Relaxed structures: BaCaAg2Te2F2

Hydrostatic pressure was applied to BaCaAg2Te2F2. The atoms and the lattice relaxed at each pressure.

BaCaAg2Te2F2 (P4mm), at 1 GPa, relaxed in r2SCAN:
{"group": "P4mm", "cell": {"a": 4.317, "c": 9.699}, "sites": [["Ag", "2c", 0, 0.5, 0.9959], ["Ba", "1a", 0, 0, 0.3654], ["Ca", "1b", 0.5, 0.5, 0.6384], ["F", "2c", 0, 0.5, 0.5245], ["Te", "1a", 0, 0, 0.8002], ["Te", "1b", 0.5, 0.5, 0.1941]]}

BaCaAg2Te2F2 (P4mm), at 1 GPa, relaxed in PBEsol:
{"group": "P4mm", "cell": {"a": 4.279, "c": 9.451}, "sites": [["Ag", "2c", 0, 0.5, 0.9961], ["Ba", "1a", 0, 0, 0.3626], ["Ca", "1b", 0.5, 0.5, 0.641], ["F", "2c", 0, 0.5, 0.5244], ["Te", "1a", 0, 0, 0.8001], ["Te", "1b", 0.5, 0.5, 0.1941]]}

BaCaAg2Te2F2 (P4mm), at 2 GPa, relaxed in r2SCAN:
{"group": "P4mm", "cell": {"a": 4.299, "c": 9.612}, "sites": [["Ag", "2c", 0, 0.5, 0.9957], ["Ba", "1a", 0, 0, 0.3649], ["Ca", "1b", 0.5, 0.5, 0.6393], ["F", "2c", 0, 0.5, 0.5247], ["Te", "1a", 0, 0, 0.799], ["Te", "1b", 0.5, 0.5, 0.1949]]}

BaCaAg2Te2F2 (P4mm), at 2 GPa, relaxed in PBEsol:
{"group": "P4mm", "cell": {"a": 4.264, "c": 9.359}, "sites": [["Ag", "2c", 0, 0.5, 0.9959], ["Ba", "1a", 0, 0, 0.3621], ["Ca", "1b", 0.5, 0.5, 0.6421], ["F", "2c", 0, 0.5, 0.5246], ["Te", "1a", 0, 0, 0.7987], ["Te", "1b", 0.5, 0.5, 0.1949]]}

BaCaAg2Te2F2 (P4mm), at 3 GPa, relaxed in r2SCAN:
{"group": "P4mm", "cell": {"a": 4.283, "c": 9.53}, "sites": [["Ag", "2c", 0, 0.5, 0.9956], ["Ba", "1a", 0, 0, 0.3644], ["Ca", "1b", 0.5, 0.5, 0.64], ["F", "2c", 0, 0.5, 0.5248], ["Te", "1a", 0, 0, 0.7979], ["Te", "1b", 0.5, 0.5, 0.1956]]}

BaCaAg2Te2F2 (P4mm), at 3 GPa, relaxed in PBEsol:
{"group": "P4mm", "cell": {"a": 4.251, "c": 9.269}, "sites": [["Ag", "2c", 0, 0.5, 0.9958], ["Ba", "1a", 0, 0, 0.3615], ["Ca", "1b", 0.5, 0.5, 0.6427], ["F", "2c", 0, 0.5, 0.5248], ["Te", "1a", 0, 0, 0.7975], ["Te", "1b", 0.5, 0.5, 0.196]]}
